Relaxed structures: TaMo

In TaMo, every Mo atom was replaced by Pd, W or Re. Each began in the structure of TaMo, and the atoms and the lattice relaxed within its symmetry.

TaMo (P4/nmm), relaxed in PBE (VASP):
{"group": "P4/nmm", "origin": 2, "cell": {"a": 3.218, "c": 6.531}, "sites": [["Mo", "2c", 0.25, 0.25, 0.1182], ["Ta", "2c", 0.25, 0.25, 0.6322]]}

TaMo (P4/nmm), relaxed in LAK (VASP):
{"group": "P4/nmm", "origin": 2, "cell": {"a": 3.239, "c": 6.662}, "sites": [["Mo", "2c", 0.25, 0.25, 0.1161], ["Ta", "2c", 0.25, 0.25, 0.6336]]}

TaPd (P4/nmm), relaxed in PBE (VASP):
{"group": "P4/nmm", "origin": 2, "cell": {"a": 3.313, "c": 6.089}, "sites": [["Pd", "2c", 0.25, 0.25, 0.1312], ["Ta", "2c", 0.25, 0.25, 0.6433]]}

TaPd (P4/nmm), relaxed in LAK (VASP):
{"group": "P4/nmm", "origin": 2, "cell": {"a": 3.32, "c": 6.256}, "sites": [["Pd", "2c", 0.25, 0.25, 0.1334], ["Ta", "2c", 0.25, 0.25, 0.6427]]}

TaW (P4/nmm), relaxed in PBE (VASP):
{"group": "P4/nmm", "origin": 2, "cell": {"a": 3.227, "c": 6.562}, "sites": [["Ta", "2c", 0.25, 0.25, 0.6311], ["W", "2c", 0.25, 0.25, 0.1184]]}

TaW (P4/nmm), relaxed in LAK (VASP):
{"group": "P4/nmm", "origin": 2, "cell": {"a": 3.247, "c": 6.668}, "sites": [["Ta", "2c", 0.25, 0.25, 0.6328], ["W", "2c", 0.25, 0.25, 0.1161]]}

TaRe (P4/nmm), relaxed in PBE (VASP):
{"group": "P4/nmm", "origin": 2, "cell": {"a": 3.193, "c": 6.459}, "sites": [["Re", "2c", 0.25, 0.25, 0.1242], ["Ta", "2c", 0.25, 0.25, 0.6338]]}

TaRe (P4/nmm), relaxed in LAK (VASP):
{"group": "P4/nmm", "origin": 2, "cell": {"a": 3.212, "c": 6.516}, "sites": [["Re", "2c", 0.25, 0.25, 0.1212], ["Ta", "2c", 0.25, 0.25, 0.6361]]}
